RhAuGa3 (C2/m)

The starting structure is a calculated one from the Alexandria database (agm005801520).

Method
Our DFT code relaxed the cell in r2SCAN, with our DFT code's soft PAW datasets, plane waves to 500 eV, Gaussian smearing of 0.1 eV. That geometry also served for the hybrid HSE06 (our DFT code) and the hybrid HISS (our DFT code). A copy was also relaxed with PBEsol (our DFT code).

Computing times, on virtual CPUs of a shared Intel Xeon server
Method | k-points | One run
r2SCAN (our DFT code) | 8×8×5 | 2.6 min on 2 CPUs
r2SCAN (VASP) | 8×8×5 | not given
PBEsol (our DFT code) | 8×8×5 | 2.2 min on 2 CPUs
r2SCAN+D3(BJ) (our DFT code) | 8×8×5 | 84 s on 2 CPUs
HSE06 (our DFT code) | 8×8×5 | 5 min on 12 CPUs
HISS (our DFT code) | 8×8×5 | 3.2 min on 12 CPUs
One run is the wall time to compute the 10-atom cell from scratch, at fixed geometry with those k-points, plus any analysis of its bands, orbitals and charges, which differs between methods.

HSE06 tends to make a metal's bands too wide and its moments too large, so a GGA is often nearer to measurement. HISS tends to make a metal's bands too wide and its moments too large, so a GGA is often nearer to measurement. HISS is a doubly range-separated hybrid on PBE, with exact exchange only at middle range. The density of states is a broadened average over interpolated bands, and can be 20% or more from the value at the Fermi level itself.

Structure
The crystal is monoclinic, C2/m (No. 12), with a = 8.407 Å, b = 5.447 Å, c = 8.377 Å, β = 118.9°. Its sites are Ga 4g (0, 0.247, 0), 8j (0.390, 0.240, 0.304); Rh 4i (0.756, 0, 0.023); Au 4i (0.210, 0, 0.468).

Properties
Property | Method and value
Formation energy (eV/atom) | r2SCAN gives −0.335, PBEsol gives −0.342
Volume per atom (Å³) | r2SCAN gives 16.80, PBEsol gives 16.51
Bulk modulus (GPa) | PBEsol gives 113
Density of states at E_F (states/eV per atom) | r2SCAN gives 0.34, HSE06 gives 0.27, PBEsol gives 0.36, HISS gives 0.26
Shear modulus (GPa) | PBEsol gives 32
Debye temperature from elasticity (K) | PBEsol gives 233
Highest phonon at Γ (cm⁻¹) | PBEsol gives 308

It has no band gap in r2SCAN, and the states at the Fermi level are mainly Ga p and Rh d. It has none in HSE06 or HISS either.

Stability
At 0 K, PBEsol finds no imaginary vibration at the zone centre. The machine-learned potential PET-MAD-S 1.6 relaxes the crystal into a higher symmetry, or very nearly so.